Relaxed structures: TiAl2

Shear strain was applied to TiAl2 between [010] and [100]. The strain is the decrease of the right angle between them, in hundredths of a radian. Only the atoms relaxed in the strained cells.

TiAl2 (Cmmm), +1.8% shear strain between [010] and [100], relaxed in r2SCAN (VASP):
{"group": "P2/m", "cell": {"a": 3.911, "b": 3.991, "c": 6.31, "beta": 107.02}, "sites": [["Al", "1b", 0, 0.5, 0], ["Al", "1d", 0.5, 0, 0], ["Al", "2n", 0.3274, 0.5, 0.6551], ["Ti", "2m", 0.155, 0, 0.3129]]}

TiAl2 (Cmmm), +1.8% shear strain between [010] and [100], relaxed in PBE (VASP):
{"group": "P2/m", "cell": {"a": 3.931, "b": 4.007, "c": 6.351, "beta": 106.99}, "sites": [["Al", "1b", 0, 0.5, 0], ["Al", "1d", 0.5, 0, 0], ["Al", "2n", 0.327, 0.5, 0.6543], ["Ti", "2m", 0.1547, 0, 0.3122]]}

TiAl2 (Cmmm), +3.6% shear strain between [010] and [100], relaxed in r2SCAN (VASP):
{"group": "P2/m", "cell": {"a": 3.912, "b": 3.991, "c": 6.277, "beta": 106.08}, "sites": [["Al", "1b", 0, 0.5, 0], ["Al", "1d", 0.5, 0, 0], ["Al", "2n", 0.3273, 0.5, 0.6552], ["Ti", "2m", 0.1537, 0, 0.3131]]}

TiAl2 (Cmmm), +3.6% shear strain between [010] and [100], relaxed in PBE (VASP):
{"group": "P2/m", "cell": {"a": 3.931, "b": 4.007, "c": 6.317, "beta": 106.05}, "sites": [["Al", "1b", 0, 0.5, 0], ["Al", "1d", 0.5, 0, 0], ["Al", "2n", 0.3268, 0.5, 0.6545], ["Ti", "2m", 0.1533, 0, 0.3124]]}

TiAl2 (Cmmm), +5.4% shear strain between [010] and [100], relaxed in r2SCAN (VASP):
{"group": "P2/m", "cell": {"a": 3.913, "b": 3.991, "c": 6.244, "beta": 105.14}, "sites": [["Al", "1b", 0, 0.5, 0], ["Al", "1d", 0.5, 0, 0], ["Al", "2n", 0.3273, 0.5, 0.6554], ["Ti", "2m", 0.1525, 0, 0.3134]]}

TiAl2 (Cmmm), +5.4% shear strain between [010] and [100], relaxed in PBE (VASP):
{"group": "P2/m", "cell": {"a": 3.932, "b": 4.007, "c": 6.285, "beta": 105.11}, "sites": [["Al", "1b", 0, 0.5, 0], ["Al", "1d", 0.5, 0, 0], ["Al", "2n", 0.3267, 0.5, 0.6547], ["Ti", "2m", 0.1519, 0, 0.3127]]}

TiAl2 (Cmmm), +5.4% shear strain between [010] and [100], relaxed in PBEsol (Quantum ESPRESSO):
{"group": "P2/m", "cell": {"a": 3.899, "b": 3.97, "c": 6.231, "beta": 105.11}, "sites": [["Al", "1b", 0, 0.5, 0], ["Al", "1d", 0.5, 0, 0], ["Al", "2n", 0.3268, 0.5, 0.6547], ["Ti", "2m", 0.152, 0, 0.313]]}
